Relaxed structures: TiTaRuCu

Biaxial strain was applied to TiTaRuCu in the (001) plane. Positive strain is tensile. The atoms and the rest of the lattice relaxed, so that the only stress is the imposed one.

TiTaRuCu (F-43m), -0.8% biaxial strain in the (001) plane, relaxed in PBE (GPAW):
{"group": "I-4m2", "cell": {"a": 4.381, "c": 6.341}, "sites": [["Cu", "2d", 0, 0.5, 0.75], ["Ru", "2c", 0, 0.5, 0.25], ["Ta", "2a", 0, 0, 0], ["Ti", "2b", 0, 0, 0.5]]}

TiTaRuCu (F-43m), -1.6% biaxial strain in the (001) plane, relaxed in PBE (GPAW):
{"group": "I-4m2", "cell": {"a": 4.346, "c": 6.438}, "sites": [["Cu", "2d", 0, 0.5, 0.75], ["Ru", "2c", 0, 0.5, 0.25], ["Ta", "2a", 0, 0, 0], ["Ti", "2b", 0, 0, 0.5]]}

TiTaRuCu (F-43m), -2.4% biaxial strain in the (001) plane, relaxed in PBE (GPAW):
{"group": "I-4m2", "cell": {"a": 4.311, "c": 6.537}, "sites": [["Cu", "2d", 0, 0.5, 0.75], ["Ru", "2c", 0, 0.5, 0.25], ["Ta", "2a", 0, 0, 0], ["Ti", "2b", 0, 0, 0.5]]}

TiTaRuCu (F-43m), -2.4% biaxial strain in the (001) plane, other dimensions held, relaxed in PBE (GPAW):
{"group": "I-4m2", "cell": {"a": 4.311, "c": 6.246}, "sites": [["Cu", "2d", 0, 0.5, 0.75], ["Ru", "2c", 0, 0.5, 0.25], ["Ta", "2a", 0, 0, 0], ["Ti", "2b", 0, 0, 0.5]]}
